Relaxed structures: Ba2VS4

In Ba2VS4, one V atom in 5 was replaced by Fe, Nb or In. All runs used one cell of 35 atoms, in which the atoms and the lattice relaxed.

Ba2VS4 (I4/mmm), spin-polarized, relaxed in PBEsol:
{"group": "I4/mmm", "cell": {"a": 4.588, "c": 15.588}, "sites": [["Ba", "4e", 0, 0, 0.3565], ["S", "4c", 0, 0.5, 0], ["S", "4e", 0, 0, 0.159], ["V", "2a", 0, 0, 0]]}

Fe substituting for V in Ba2VS4 (I4/mmm), 1 in 5, spin-polarized, relaxed in r2SCAN:
{"group": "I4/m", "cell": {"a": 10.472, "c": 15.823}, "sites": [["Ba", "4e", 0, 0, 0.3558], ["Ba", "16i", 0.0995, 0.2984, 0.1433], ["Fe", "2a", 0, 0, 0], ["S", "4c", 0, 0.5, 0], ["S", "4e", 0, 0, 0.1573], ["S", "8h", 0.0997, 0.8, 0.5], ["S", "8h", 0.1036, 0.7947, 0], ["S", "16i", 0.099, 0.298, 0.3417], ["V", "8h", 0.0935, 0.3023, 0.5]]}

Fe substituting for V in Ba2VS4 (I4/mmm), 1 in 5, spin-polarized, relaxed in PBEsol (doubtful):
{"group": "I4/m", "cell": {"a": 10.207, "c": 15.561}, "sites": [["Ba", "4e", 0, 0, 0.3572], ["Ba", "16i", 0.1007, 0.3013, 0.1441], ["Fe", "2a", 0, 0, 0], ["S", "4c", 0, 0.5, 0], ["S", "4e", 0, 0, 0.1561], ["S", "8h", 0.0959, 0.8064, 0], ["S", "8h", 0.0979, 0.7976, 0.5], ["S", "16i", 0.1002, 0.2995, 0.3414], ["V", "8h", 0.1157, 0.3045, 0.5]]}

Nb substituting for V in Ba2VS4 (I4/mmm), 1 in 5, spin-polarized, relaxed in r2SCAN:
{"group": "I4/m", "cell": {"a": 10.522, "c": 15.866}, "sites": [["Ba", "4e", 0, 0, 0.3541], ["Ba", "16i", 0.0978, 0.3027, 0.1436], ["Nb", "2a", 0, 0, 0], ["S", "4c", 0, 0.5, 0], ["S", "4e", 0, 0, 0.1597], ["S", "8h", 0.1008, 0.8027, 0.5], ["S", "8h", 0.1047, 0.7972, 0], ["S", "16i", 0.1019, 0.2982, 0.3417], ["V", "8h", 0.0876, 0.2926, 0.5]]}

Nb substituting for V in Ba2VS4 (I4/mmm), 1 in 5, spin-polarized, relaxed in PBEsol:
{"group": "I4/m", "cell": {"a": 10.345, "c": 15.584}, "sites": [["Ba", "4e", 0, 0, 0.3565], ["Ba", "16i", 0.0994, 0.3017, 0.1432], ["Nb", "2a", 0, 0, 0], ["S", "4c", 0, 0.5, 0], ["S", "4e", 0, 0, 0.1615], ["S", "8h", 0.103, 0.803, 0.5], ["S", "8h", 0.1032, 0.7946, 0], ["S", "16i", 0.1004, 0.2997, 0.3412], ["V", "8h", 0.0891, 0.2945, 0.5]]}

In substituting for V in Ba2VS4 (I4/mmm), 1 in 5, spin-polarized, relaxed in r2SCAN:
{"group": "I4/m", "cell": {"a": 10.589, "c": 15.859}, "sites": [["Ba", "4e", 0, 0, 0.3552], ["Ba", "16i", 0.0974, 0.3002, 0.1439], ["In", "2a", 0, 0, 0], ["S", "4c", 0, 0.5, 0], ["S", "4e", 0, 0, 0.1611], ["S", "8h", 0.0985, 0.8027, 0.5], ["S", "8h", 0.1163, 0.787, 0], ["S", "16i", 0.0948, 0.297, 0.3414], ["V", "8h", 0.084, 0.3008, 0.5]]}

In substituting for V in Ba2VS4 (I4/mmm), 1 in 5, spin-polarized, relaxed in PBEsol:
{"group": "I4/m", "cell": {"a": 10.438, "c": 15.539}, "sites": [["Ba", "4e", 0, 0, 0.3573], ["Ba", "16i", 0.0976, 0.2985, 0.1427], ["In", "2a", 0, 0, 0], ["S", "4c", 0, 0.5, 0], ["S", "4e", 0, 0, 0.1637], ["S", "8h", 0.1042, 0.8041, 0.5], ["S", "8h", 0.1119, 0.7851, 0], ["S", "16i", 0.0932, 0.2963, 0.3413], ["V", "8h", 0.082, 0.2992, 0.5]]}
